Relaxed structures: Li2NiO3

In Li2NiO3, one Ni atom in 8 was replaced by Cu or Pt. All runs used one cell of 48 atoms, in which the atoms and the lattice relaxed.

Li2NiO3 (C2/m), relaxed in r2SCAN+rVV10:
{"group": "C2/m", "cell": {"a": 4.823, "b": 8.345, "c": 4.919, "beta": 109.3}, "sites": [["Li", "2a", 0, 0, 0], ["Li", "2d", 0, 0.5, 0.5], ["Li", "4g", 0, 0.3379, 0], ["Ni", "4h", 0, 0.1669, 0.5], ["O", "4i", 0.2193, 0, 0.7254], ["O", "8j", 0.247, 0.1784, 0.2774]]}

Cu substituting for Ni in Li2NiO3 (C2/m), 1 in 8, spin-polarized, relaxed in HSE06:
48
Lattice="4.0378 4.1899 -4.6699 4.0378 -4.1899 -4.6699 -5.6159 4.1899 -4.6798" pbc="T T T"
Ni 1.635 2.808 -11.699
O 2.523 1.52 -10.682
O 0.101 2.675 -10.66
O 0.096 5.703 -10.658
O 2.315 4.19 -10.643
Li 0.819 4.166 -9.354
Li -1.575 5.564 -9.35
Li 8.07 0.002 -9.336
Li 0.791 1.36 -9.32
Li 5.659 1.374 -9.342
Li -1.576 2.818 -9.338
Li 3.256 2.835 -9.339
O -0.664 4.128 -8.082
O -0.885 6.932 -8.083
O 1.769 0 -8.049
O 6.565 0.007 -8.035
O -0.846 1.491 -8.035
O 3.988 1.513 -8.034
O 1.574 2.674 -8.036
O 1.562 5.71 -8.009
Ni 2.449 -1.382 -6.993
Li 0.023 0 -7.011
Li 4.85 0.004 -7.006
Ni -2.395 1.399 -7.01
Ni 2.441 1.399 -7.012
Ni 0.023 2.777 -7.011
Ni 4.85 2.795 -7.006
Li -2.383 4.182 -7.031
Li 2.429 4.182 -6.991
Cu 0.023 5.61 -7.011
O 3.304 -2.677 -5.979
O 3.135 0.007 -5.977
O 0.892 1.491 -5.987
O -1.527 2.674 -5.986
O 3.3 2.682 -5.99
O -4.123 4.193 -5.98
O 0.931 -1.448 -5.939
O 0.71 4.128 -5.94
Li 1.63 0.002 -4.676
Li -0.744 1.36 -4.703
Li -3.21 2.835 -4.683
Li 1.622 2.818 -4.684
Li -0.772 4.166 -4.668
O 2.362 -1.508 -3.353
O 0.131 0.003 -3.372
O 2.358 1.512 -3.363
O -0.054 2.675 -3.362
Ni 0.812 1.397 -2.336

Cu substituting for Ni in Li2NiO3 (C2/m), 1 in 8, spin-polarized, relaxed in PBEsol:
48
Lattice="4.0563 4.2105 -4.6556 4.0563 -4.2105 -4.6556 -5.648 4.2105 -4.6711" pbc="T T T"
Ni 1.637 2.82 -11.665
O 2.514 1.523 -10.637
O 0.089 2.695 -10.621
O 2.33 4.212 -10.606
O 0.086 5.723 -10.619
Li 8.105 0.004 -9.312
Li 0.807 1.366 -9.306
Li 5.681 1.379 -9.318
Li -1.589 2.83 -9.317
Li 3.273 2.848 -9.322
Li 0.823 4.192 -9.326
Li -1.586 5.589 -9.324
O -0.68 4.143 -8.072
O -0.892 6.976 -8.077
O 1.765 0.001 -8.036
O 6.586 0.009 -8.02
O -0.849 1.49 -8.024
O 4.009 1.513 -8.022
O 1.582 2.695 -8.024
O 1.581 5.734 -8.004
Ni 2.458 -1.391 -6.977
Li 0.019 -0.006 -6.993
Li 4.871 0.005 -6.985
Ni -2.411 1.405 -6.994
Ni 2.45 1.405 -6.992
Ni 0.019 2.791 -6.993
Ni 4.871 2.808 -6.985
Li -2.397 4.207 -7.01
Li 2.436 4.207 -6.976
Cu 0.019 5.637 -6.993
O 3.314 -2.698 -5.951
O 3.157 0.009 -5.95
O 0.888 1.49 -5.962
O -1.544 2.695 -5.962
O 3.31 2.702 -5.961
O -4.139 4.213 -5.958
O 0.93 -1.445 -5.909
O 0.718 4.143 -5.914
Li 1.638 0.004 -4.659
Li -0.768 1.366 -4.68
Li -3.235 2.848 -4.664
Li 1.627 2.83 -4.67
Li -0.784 4.192 -4.66
O 2.377 -1.508 -3.354
O 0.121 0.003 -3.372
O 2.373 1.512 -3.364
O -0.05 2.695 -3.365
Ni 0.815 1.404 -2.33

Cu substituting for Ni in Li2NiO3 (C2/m), 1 in 8, spin-polarized, relaxed in r2SCAN:
48
Lattice="4.0502 4.2037 -4.6627 4.0502 -4.2037 -4.6627 -5.638 4.2037 -4.6769" pbc="T T T"
Ni 1.637 2.816 -11.683
O 2.516 1.519 -10.654
O 0.091 2.691 -10.637
O 2.328 4.205 -10.62
O 0.088 5.714 -10.634
Li 8.095 0.002 -9.323
Li 0.802 1.361 -9.316
Li 5.675 1.374 -9.331
Li -1.585 2.829 -9.33
Li 3.267 2.846 -9.332
Li 0.821 4.184 -9.34
Li -1.584 5.577 -9.338
O -0.678 4.141 -8.082
O -0.886 6.961 -8.085
O 1.763 0.001 -8.048
O 6.578 0.008 -8.033
O -0.847 1.489 -8.036
O 4.003 1.51 -8.034
O 1.581 2.691 -8.037
O 1.574 5.722 -8.014
Ni 2.454 -1.388 -6.986
Li 0.02 -0.003 -7.003
Li 4.864 0.005 -6.996
Ni -2.406 1.403 -7.003
Ni 2.446 1.403 -7.002
Ni 0.02 2.788 -7.003
Ni 4.864 2.803 -6.996
Li -2.394 4.198 -7.021
Li 2.434 4.198 -6.985
Cu 0.02 5.626 -7.003
O 3.309 -2.694 -5.96
O 3.151 0.008 -5.959
O 0.888 1.489 -5.97
O -1.54 2.691 -5.969
O 3.305 2.698 -5.969
O -4.132 4.207 -5.965
O 0.927 -1.446 -5.921
O 0.719 4.141 -5.924
Li 1.634 0.002 -4.668
Li -0.761 1.361 -4.69
Li -3.227 2.846 -4.674
Li 1.625 2.829 -4.676
Li -0.781 4.184 -4.666
O 2.374 -1.506 -3.36
O 0.122 0.003 -3.378
O 2.37 1.51 -3.369
O -0.051 2.691 -3.369
Ni 0.814 1.402 -2.333

Cu substituting for Ni in Li2NiO3 (C2/m), 1 in 8, spin-polarized, relaxed in r2SCAN+rVV10:
48
Lattice="4.0379 4.1914 -4.6415 4.0379 -4.1914 -4.6415 -5.6218 4.1914 -4.6564" pbc="T T T"
Ni 1.632 2.807 -11.63
O 2.508 1.511 -10.601
O 0.089 2.686 -10.585
O 2.324 4.192 -10.569
O 0.085 5.694 -10.582
Li 8.069 0.003 -9.283
Li 0.8 1.354 -9.275
Li 5.657 1.365 -9.289
Li -1.581 2.823 -9.29
Li 3.256 2.842 -9.289
Li 0.818 4.173 -9.299
Li -1.58 5.556 -9.295
O -0.882 6.944 -8.053
O 1.753 0.001 -8.016
O 6.555 0.007 -8.001
O -0.844 1.483 -8.005
O 3.992 1.502 -8.002
O 1.577 2.686 -8.005
O -0.68 4.131 -8.049
O 1.569 5.703 -7.983
Ni 2.445 -1.384 -6.954
Li 0.02 -0.002 -6.972
Li 4.849 0.004 -6.964
Ni -2.399 1.399 -6.973
Ni 2.439 1.399 -6.97
Ni 0.02 2.781 -6.972
Ni 4.849 2.794 -6.964
Li -2.388 4.186 -6.99
Li 2.427 4.186 -6.953
Cu 0.02 5.611 -6.972
O 3.296 -2.689 -5.929
O 0.921 -1.439 -5.89
O 3.144 0.007 -5.927
O 0.883 1.483 -5.938
O -1.538 2.686 -5.938
O 3.293 2.692 -5.938
O 0.719 4.131 -5.894
O -4.116 4.194 -5.935
Li -0.761 1.354 -4.668
Li -3.217 2.842 -4.654
Li 1.621 2.823 -4.653
Li 1.629 0.003 -4.645
Li -0.779 4.173 -4.644
O 0.118 0.003 -3.366
O 2.365 1.502 -3.358
O -0.049 2.686 -3.359
O 2.368 -1.499 -3.349
Ni 0.812 1.398 -2.323

Pt substituting for Ni in Li2NiO3 (C2/m), 1 in 8, relaxed in HSE06:
48
Lattice="4.0759 4.2109 -4.6842 4.0759 -4.2109 -4.6842 -5.6587 4.2109 -4.6853" pbc="T T T"
Ni 1.622 2.832 -11.714
O 2.426 1.529 -10.653
O 0.084 2.703 -10.692
O 2.328 4.208 -10.665
O 0.11 5.739 -10.676
Li -1.574 -0.003 -9.351
Li 0.865 1.37 -9.389
Li -1.583 2.827 -9.356
Li 0.814 4.163 -9.404
Li 5.748 1.397 -9.34
Li 3.23 2.851 -9.333
O 1.807 -0.003 -8.073
O 6.62 0.026 -8.056
O 4.025 1.528 -8.063
O 1.579 2.68 -8.056
O -0.701 4.111 -8.108
O 1.709 5.74 -8.086
O -0.916 7 -8.094
O -0.854 1.489 -8.039
Ni 2.513 -1.379 -7.024
Li 0.03 0.022 -7.027
Li 4.897 0.018 -7.026
Ni -2.411 1.405 -7.016
Ni 2.471 1.405 -7.038
Ni 0.03 2.755 -7.027
Ni 4.897 2.808 -7.026
Li -2.438 4.196 -7.035
Li 2.498 4.196 -7.019
Pt 0.03 5.618 -7.027
O 3.349 -2.684 -5.998
O 0.976 -1.422 -5.96
O 3.174 0.026 -5.996
O 0.914 1.489 -6.015
O -1.52 2.68 -5.998
O 3.335 2.696 -6.02
O -4.167 4.21 -5.992
O 0.76 4.111 -5.946
Li 1.633 -0.003 -4.703
Li -0.806 1.37 -4.665
Li 4.046 1.397 -4.712
Li 1.642 2.827 -4.698
Li -3.17 2.851 -4.721
Li -0.755 4.163 -4.65
O 0.15 -0.001 -3.378
O 2.369 1.527 -3.371
O -0.024 2.703 -3.362
O 2.383 -1.515 -3.349
Ni 0.821 1.406 -2.342

Pt substituting for Ni in Li2NiO3 (C2/m), 1 in 8, relaxed in PBEsol:
48
Lattice="4.0943 4.2316 -4.668 4.0943 -4.2316 -4.668 -5.6903 4.2316 -4.6744" pbc="T T T"
Ni 1.625 2.846 -11.678
O 2.437 1.526 -10.61
O 0.074 2.72 -10.647
O 2.349 4.23 -10.623
O 0.1 5.756 -10.632
Li 0.854 1.376 -9.351
Li 0.821 4.188 -9.375
Li -1.595 0.001 -9.335
Li 5.77 1.4 -9.308
Li -1.6 2.839 -9.334
Li 3.247 2.869 -9.301
O 1.798 -0.001 -8.057
O -0.717 4.141 -8.091
O 1.709 5.757 -8.07
O -0.913 7.036 -8.079
O 6.644 0.025 -8.04
O -0.859 1.493 -8.029
O 4.047 1.524 -8.048
O 1.589 2.704 -8.043
Ni 2.522 -1.385 -7.002
Li 0.026 0.029 -7.006
Li 4.918 0.016 -7.003
Ni -2.426 1.413 -6.996
Ni 2.478 1.413 -7.016
Ni 0.026 2.771 -7.006
Ni 4.918 2.819 -7.003
Li -2.459 4.214 -7.012
Li 2.511 4.214 -7
Pt 0.026 5.646 -7.006
O 3.356 -2.709 -5.967
O 3.192 0.025 -5.966
O 0.911 1.493 -5.983
O -1.537 2.704 -5.969
O 3.345 2.716 -5.988
O -4.182 4.228 -5.966
O 0.965 -1.427 -5.933
O 0.769 4.141 -5.921
Li 1.647 0.001 -4.677
Li -0.802 1.376 -4.661
Li 4.067 1.4 -4.698
Li 1.652 2.839 -4.679
Li -3.195 2.869 -4.711
Li -0.769 4.188 -4.637
O 0.14 -0.004 -3.378
O 2.386 1.523 -3.371
O -0.021 2.72 -3.365
O 2.398 -1.516 -3.35
Ni 0.824 1.41 -2.335

Pt substituting for Ni in Li2NiO3 (C2/m), 1 in 8, relaxed in r2SCAN:
48
Lattice="4.0893 4.226 -4.6766 4.0893 -4.226 -4.6766 -5.6816 4.226 -4.6815" pbc="T T T"
Ni 1.624 2.842 -11.698
O 0.075 2.718 -10.666
O 0.102 5.75 -10.65
O 2.431 1.526 -10.626
O 2.345 4.224 -10.641
Li 0.854 1.372 -9.368
Li 0.821 4.183 -9.389
Li -1.592 0.002 -9.35
Li 5.762 1.395 -9.326
Li -1.596 2.838 -9.349
Li 3.244 2.867 -9.32
O 1.799 -0.002 -8.071
O 6.635 0.025 -8.054
O 4.041 1.524 -8.062
O 1.588 2.699 -8.056
O -0.715 4.13 -8.108
O 1.713 5.752 -8.087
O -0.915 7.029 -8.095
O -0.856 1.49 -8.042
Ni 2.52 -1.384 -7.014
Li 0.027 0.025 -7.018
Li 4.913 0.017 -7.015
Ni -2.422 1.411 -7.008
Ni 2.476 1.411 -7.028
Ni 0.027 2.766 -7.018
Ni 4.913 2.816 -7.015
Li -2.452 4.209 -7.024
Li 2.506 4.209 -7.012
Pt 0.027 5.638 -7.018
O 3.353 -2.704 -5.978
O 3.19 0.025 -5.977
O 0.91 1.49 -5.994
O -1.533 2.699 -5.98
O 3.341 2.712 -5.999
O -4.176 4.223 -5.976
O 0.969 -1.423 -5.941
O 0.769 4.13 -5.928
Li 1.646 0.002 -4.686
Li -0.8 1.372 -4.668
Li 4.063 1.395 -4.705
Li 1.65 2.838 -4.687
Li -3.19 2.867 -4.716
Li -0.767 4.183 -4.646
O 2.394 -1.514 -3.356
O 0.141 -0.003 -3.384
O 2.383 1.522 -3.376
O -0.021 2.718 -3.37
Ni 0.823 1.409 -2.339

Pt substituting for Ni in Li2NiO3 (C2/m), 1 in 8, relaxed in r2SCAN+rVV10:
48
Lattice="4.0762 4.2134 -4.6542 4.0762 -4.2134 -4.6542 -5.6653 4.2134 -4.6608" pbc="T T T"
Ni 1.617 2.833 -11.643
O 2.419 1.519 -10.571
O 0.071 2.712 -10.612
O 2.34 4.212 -10.588
O 0.098 5.729 -10.596
Li -1.591 0.002 -9.309
Li 0.847 1.365 -9.322
Li 5.742 1.386 -9.284
Li -1.594 2.832 -9.308
Li 3.235 2.862 -9.278
Li 0.819 4.173 -9.343
O -0.718 4.117 -8.074
O 1.708 5.732 -8.054
O -0.912 7.012 -8.063
O 1.787 -0.002 -8.037
O 6.611 0.024 -8.02
O -0.853 1.483 -8.01
O 4.029 1.516 -8.029
O 1.583 2.695 -8.023
Ni 2.511 -1.38 -6.982
Li 0.026 0.025 -6.985
Li 4.897 0.016 -6.982
Ni -2.415 1.407 -6.976
Ni 2.467 1.407 -6.995
Ni 0.026 2.758 -6.985
Ni 4.897 2.807 -6.982
Li -2.445 4.197 -6.991
Li 2.496 4.197 -6.98
Pt 0.026 5.622 -6.985
O 0.904 1.483 -5.961
O 3.329 2.706 -5.965
O 3.339 -2.7 -5.946
O 0.964 -1.415 -5.908
O 3.182 0.024 -5.945
O -1.532 2.695 -5.948
O 0.769 4.117 -5.896
O -4.161 4.21 -5.945
Li 1.643 0.002 -4.662
Li 4.051 1.386 -4.681
Li 1.646 2.832 -4.663
Li -3.184 2.863 -4.693
Li -0.795 1.365 -4.649
Li -0.768 4.173 -4.628
O 0.137 -0.004 -3.372
O 2.378 1.514 -3.364
O -0.02 2.712 -3.359
O 2.388 -1.508 -3.345
Ni 0.82 1.405 -2.328
